Relaxed structures: Ru3Zn

Biaxial strain was applied to Ru3Zn in the (10-10) plane. Positive strain is tensile. The atoms and the rest of the lattice relaxed, so that the only stress is the imposed one.

Ru3Zn (P-6m2), relaxed in HISS:
{"group": "P-6m2", "cell": {"a": 2.687, "c": 8.466}, "sites": [["Ru", "1a", 0, 0, 0], ["Ru", "2h", "1/3", "2/3", 0.2401], ["Zn", "1b", 0, 0, 0.5]]}

Ru3Zn (P-6m2), relaxed in HSE06:
{"group": "P-6m2", "cell": {"a": 2.7, "c": 8.504}, "sites": [["Ru", "1a", 0, 0, 0], ["Ru", "2h", "1/3", "2/3", 0.2403], ["Zn", "1b", 0, 0, 0.5]]}

Ru3Zn (P-6m2), -1% biaxial strain in the (10-10) plane, relaxed in r2SCAN:
{"group": "Amm2", "cell": {"a": 8.432, "b": 2.687, "c": 4.729}, "sites": [["Ru", "2a", 0, 0, 0.0004], ["Ru", "4c", 0.2438, 0, 0.3324], ["Zn", "2b", 0.5, 0, 0.0014]]}

Ru3Zn (P-6m2), -1% biaxial strain in the (10-10) plane, relaxed in PBEsol:
{"group": "Amm2", "cell": {"a": 8.4, "b": 2.674, "c": 4.707}, "sites": [["Ru", "2a", 0, 0, 0.0004], ["Ru", "4c", 0.244, 0, 0.3324], ["Zn", "2b", 0.5, 0, 0.0015]]}

Ru3Zn (P-6m2), -1% biaxial strain in the (10-10) plane, relaxed in HISS:
{"group": "Amm2", "cell": {"a": 8.38, "b": 2.66, "c": 4.68}, "sites": [["Ru", "2a", 0, 0, 0.0003], ["Ru", "4c", 0.2414, 0, 0.3324], ["Zn", "2b", 0.5, 0, 0.0015]]}

Ru3Zn (P-6m2), +1% biaxial strain in the (10-10) plane, relaxed in r2SCAN:
{"group": "Amm2", "cell": {"a": 8.602, "b": 2.741, "c": 4.673}, "sites": [["Ru", "2a", 0, 0, 0.0005], ["Ru", "4c", 0.2415, 0, 0.6659], ["Zn", "2b", 0.5, 0, 0.0011]]}

Ru3Zn (P-6m2), +1% biaxial strain in the (10-10) plane, relaxed in PBEsol:
{"group": "Amm2", "cell": {"a": 8.57, "b": 2.728, "c": 4.651}, "sites": [["Ru", "2a", 0, 0, 0.0005], ["Ru", "4c", 0.2418, 0, 0.6659], ["Zn", "2b", 0.5, 0, 0.0011]]}

Ru3Zn (P-6m2), +1% biaxial strain in the (10-10) plane, relaxed in HISS:
{"group": "Amm2", "cell": {"a": 8.549, "b": 2.714, "c": 4.63}, "sites": [["Ru", "2a", 0, 0, 0.0002], ["Ru", "4c", 0.2389, 0, 0.6658], ["Zn", "2b", 0.5, 0, 0.0016]]}

Ru3Zn (P-6m2), +2% biaxial strain in the (10-10) plane, relaxed in r2SCAN:
{"group": "Amm2", "cell": {"a": 8.687, "b": 2.768, "c": 4.647}, "sites": [["Ru", "2a", 0, 0, 0.9989], ["Ru", "4c", 0.2403, 0, 0.3348], ["Zn", "2b", 0.5, 0, 0.9982]]}

Ru3Zn (P-6m2), +2% biaxial strain in the (10-10) plane, relaxed in PBEsol:
{"group": "Amm2", "cell": {"a": 8.655, "b": 2.755, "c": 4.625}, "sites": [["Ru", "2a", 0, 0, 0.9989], ["Ru", "4c", 0.2406, 0, 0.3348], ["Zn", "2b", 0.5, 0, 0.9981]]}

Ru3Zn (P-6m2), +2% biaxial strain in the (10-10) plane, relaxed in HISS:
{"group": "Amm2", "cell": {"a": 8.634, "b": 2.741, "c": 4.606}, "sites": [["Ru", "2a", 0, 0, 0.0005], ["Ru", "4c", 0.2376, 0, 0.6651], ["Zn", "2b", 0.5, 0, 0.0027]]}

Ru3Zn (P-6m2), +2% biaxial strain in the (10-10) plane, relaxed in HSE06:
{"group": "Amm2", "cell": {"a": 8.674, "b": 2.754, "c": 4.629}, "sites": [["Ru", "2a", 0, 0, 0.9994], ["Ru", "4c", 0.2378, 0, 0.3348], ["Zn", "2b", 0.5, 0, 0.9977]]}

Ru3Zn (P-6m2), +2% biaxial strain in the (10-10) plane, other dimensions held, relaxed in r2SCAN:
{"group": "Amm2", "cell": {"a": 8.687, "b": 2.768, "c": 4.7}, "sites": [["Ru", "2a", 0, 0, 0.9993], ["Ru", "4c", 0.24, 0, 0.3342], ["Zn", "2b", 0.5, 0, 0.999]]}

Ru3Zn (P-6m2), +2% biaxial strain in the (10-10) plane, other dimensions held, relaxed in PBEsol:
{"group": "Amm2", "cell": {"a": 8.655, "b": 2.755, "c": 4.678}, "sites": [["Ru", "2a", 0, 0, 0.9993], ["Ru", "4c", 0.2402, 0, 0.3342], ["Zn", "2b", 0.5, 0, 0.999]]}

Ru3Zn (P-6m2), +2% biaxial strain in the (10-10) plane, other dimensions held, relaxed in HISS:
{"group": "Amm2", "cell": {"a": 8.634, "b": 2.741, "c": 4.654}, "sites": [["Ru", "2a", 0, 0, 0.0003], ["Ru", "4c", 0.2372, 0, 0.6657], ["Zn", "2b", 0.5, 0, 0.0017]]}
